Relaxed structures: CoCd2

In CoCd2, every Cd atom was replaced by Al, Ga or Tl. Each began in the structure of CoCd2, and the atoms and the lattice relaxed within its symmetry.

CoCd2 (Fddd), spin-polarized, relaxed in r2SCAN (VASP):
{"group": "Fddd", "origin": 2, "cell": {"a": 5.287, "b": 8.834, "c": 18.386}, "sites": [["Cd", "16f", 0.125, 0.2911, 0.125], ["Cd", "16g", 0.125, 0.125, 0.5404], ["Co", "16g", 0.125, 0.125, 0.252]]}

CoAl2 (Fddd), relaxed in r2SCAN (VASP):
{"group": "Fddd", "origin": 2, "cell": {"a": 4.661, "b": 8.683, "c": 15.999}, "sites": [["Al", "16f", 0.125, 0.2799, 0.625], ["Al", "16g", 0.125, 0.125, 0.0327], ["Co", "16g", 0.125, 0.125, 0.4959]]}

CoTl2 (Fddd), spin-polarized, relaxed in PBEsol (VASP):
{"group": "Fddd", "origin": 2, "cell": {"a": 5.368, "b": 9.504, "c": 18.092}, "sites": [["Co", "16g", 0.125, 0.125, 0.4972], ["Tl", "16f", 0.125, 0.2868, 0.625], ["Tl", "16g", 0.125, 0.125, 0.0386]]}

CoAl2 (Fddd), held on the lattice of CoCd2, spin-polarized, relaxed in r2SCAN (VASP):
{"group": "Fddd", "origin": 2, "cell": {"a": 5.287, "b": 8.834, "c": 18.387}, "sites": [["Al", "16f", 0.125, 0.2848, 0.625], ["Al", "16g", 0.125, 0.125, 0.0062], ["Co", "16g", 0.125, 0.125, 0.4994]]}

CoAl2 (Fddd), held on the lattice of CoCd2, spin-polarized, relaxed in PBEsol (VASP):
{"group": "Fddd", "origin": 2, "cell": {"a": 5.177, "b": 8.822, "c": 17.953}, "sites": [["Al", "16f", 0.125, 0.2821, 0.625], ["Al", "16g", 0.125, 0.125, 0.0202], ["Co", "16g", 0.125, 0.125, 0.4974]]}
